Monoclinic TaW2Ti from first principles

TaW2Ti was modelled from TaW2Mo (Pm) by replacing Mo by Ti.

How was it computed?
Structure relaxed by r2SCAN in our DFT code. Relaxed separately: the hybrid HSE06 (our DFT code).

Computing times, on virtual CPUs of a shared AMD EPYC server
Method | k-points | One run
r2SCAN (our DFT code) | 14×8×7 | 93 s on 1 CPU
MS-B86bl (VASP) | 14×8×7 | not given
r2SCAN+SOC (our DFT code) | 14×8×7 | 1.7 min on 2 CPUs
HSE06 (our DFT code) | 11×7×6 | 1.8 min on 2 CPUs
HSE12s (our DFT code) | 11×7×6 | 1.7 min on 2 CPUs
PBEsol+DMFT (w2dynamics) | 12×8×6 | not given
One run is the wall time to compute the 4-atom cell from scratch, at fixed geometry with those k-points, plus any analysis of its bands, orbitals and charges, which differs between methods. DMFT's k-points and times are for primitive cells, which can have fewer atoms, and one run covers its bands and all the iterations of its loop.

The plasma energy is the unscreened one, from the bands' slopes on the Fermi surface, which was sampled on a fine grid of its own, and not on the k-mesh. It is not the plasmon's energy, which is shifted by transitions between bands. Among metals that have been measured, Drude fits to optical data mostly come within 10% of such values for simple and noble metals. They are up to about 40% lower for transition metals and their compounds, and lower still for strongly correlated ones. The mean over directions is a root mean square. Spin-orbit coupling can matter with Ta and W: in tests on metals with 5d elements, it lowered the plasma energy by 5% typically and 17% at most. The resistivity is only the part that phonons cause in a perfect, ordered crystal, by the Boltzmann equation with harmonic phonons and no thermal expansion. In tests, half of 74 compounds measured 1.1 to 2 times r2SCAN's value, or 1.2 to 2.1 times PBEsol's, in part from their defects. A quarter measured more, carbides often several times as much, and a few about a third less than was computed. Spin-orbit coupling is left out, and can matter with Ta or W: in tests with Ta, W, Re, Ir and Pt, leaving it out put the resistivity 4 to 36% low. The mean over directions is the inverse of the mean conductivity, and is near a polycrystal's value. HSE06 tends to make a metal's bands too wide and its moments too large, so a GGA is often nearer to measurement.

Where are the atoms?
data_TaW2Ti
_symmetry_space_group_name_H-M 'Pm'
_symmetry_Int_Tables_number 6
_cell_length_a 2.792
_cell_length_b 4.531
_cell_length_c 5.294
_cell_angle_alpha 90
_cell_angle_beta 100.58
_cell_angle_gamma 90
loop_
_atom_site_label
_atom_site_fract_x
_atom_site_fract_y
_atom_site_fract_z
Ti1 0.2593 0.5 0.7491
Ta1 0.9815 0 0.9993
W1 0.5089 0 0.4983
W2 0.7368 0.5 0.2564

What does the calculation predict?
Property | r2SCAN | HSE06
Formation energy (eV/atom) | −0.032 | −0.016
Volume per atom (Å³) | 16.46 | 16.43
Resistivity from phonons at 300 K (mean over directions), in μΩ cm | 15.97 | n/a
Drude plasma energy (mean over directions), in eV | 6.12 | n/a

It has no band gap in r2SCAN, and the states at the Fermi level are mainly Ti d and W d. It has none in HSE06 or HSE12s either. Dynamical mean-field theory (PBEsol+DMFT in w2dynamics; U = 3.7 eV and J = 0.57 eV on Ti d) describes the paramagnet at 600 K. Such results depend on U and J. The paramagnet is a Fermi liquid. It has a mass enhancement of 1.1 and no large unscreened d moment.

What is known of its stability?
At 0 K, r2SCAN finds no imaginary vibration in a supercell of 120 atoms.